Crystal record: K2Ba2Br3I3 (Pmmm)

This crystal was modelled from Cs2Pb2Br3I3 (Pmmm; itself made from CsPbI3 by substitution) by replacing Pb by Ba, then replacing Cs by K.

How was it computed?
Structure relaxed by PBEsol in our DFT code. Also run on that structure: the hybrid HSE06@PBE (GPAW). Relaxed separately: the machine-learned potential MACE-MPA-0.

Computing times, on virtual CPUs of a shared Intel Xeon (Granite Rapids) server
Method | k-points | One run
PBEsol (our DFT code) | 4×4×2 | 36 s on 1 CPU
r2SCAN (our DFT code) | 4×4×2 | 2.2 min on 1 CPU
HSE06@PBE (GPAW) | 2×3×1 | not given
MACE-MPA-0 | n/a | under 1 s on 1 CPU
One run is the wall time to compute the 10-atom cell from scratch, at fixed geometry with those k-points, plus any analysis of its bands, orbitals and charges, which differs between methods.

A machine-learned potential finds that this structure, once disturbed, distorts and gains at least 130 meV per atom. Spin-orbit coupling is left out of the properties listed below, though the crystal holds I. The formation energy's elemental references include the Br2 molecule and the I2 molecule.

What does the calculation predict?
Property | Method and value
Band gap (eV) | PBEsol gives 3.25, HSE06@PBE gives 4.14
Formation energy (eV/atom) | PBEsol gives −1.834, MACE-MPA-0 gives −1.865
Volume per atom (Å³) | PBEsol gives 52.51, MACE-MPA-0 gives 56.88
Harmonic-mean electron mass (m_e) | PBEsol gives 0.434

In PBEsol the valence edge is mainly Br p and I p; the conduction edge is mainly I s, K s and Br s.

What is known of its stability?
At 0 K, PBEsol finds it unstable, with imaginary vibration at the zone centre (down to 57i cm⁻¹).

Where are the atoms?
data_K2Ba2Br3I3
_symmetry_space_group_name_H-M 'Pmmm'
_symmetry_Int_Tables_number 47
_cell_length_a 6.133
_cell_length_b 6.423
_cell_length_c 13.327
_cell_angle_alpha 90
_cell_angle_beta 90
_cell_angle_gamma 90
loop_
_atom_site_label
_atom_site_fract_x
_atom_site_fract_y
_atom_site_fract_z
Br1 0.5 0 0
Br2 0.5 0 0.5
Br3 0 0.5 0.5
I1 0 0 0.2505
I2 0 0.5 0
K1 0.5 0.5 0.2559
Ba1 0 0 0
Ba2 0 0 0.5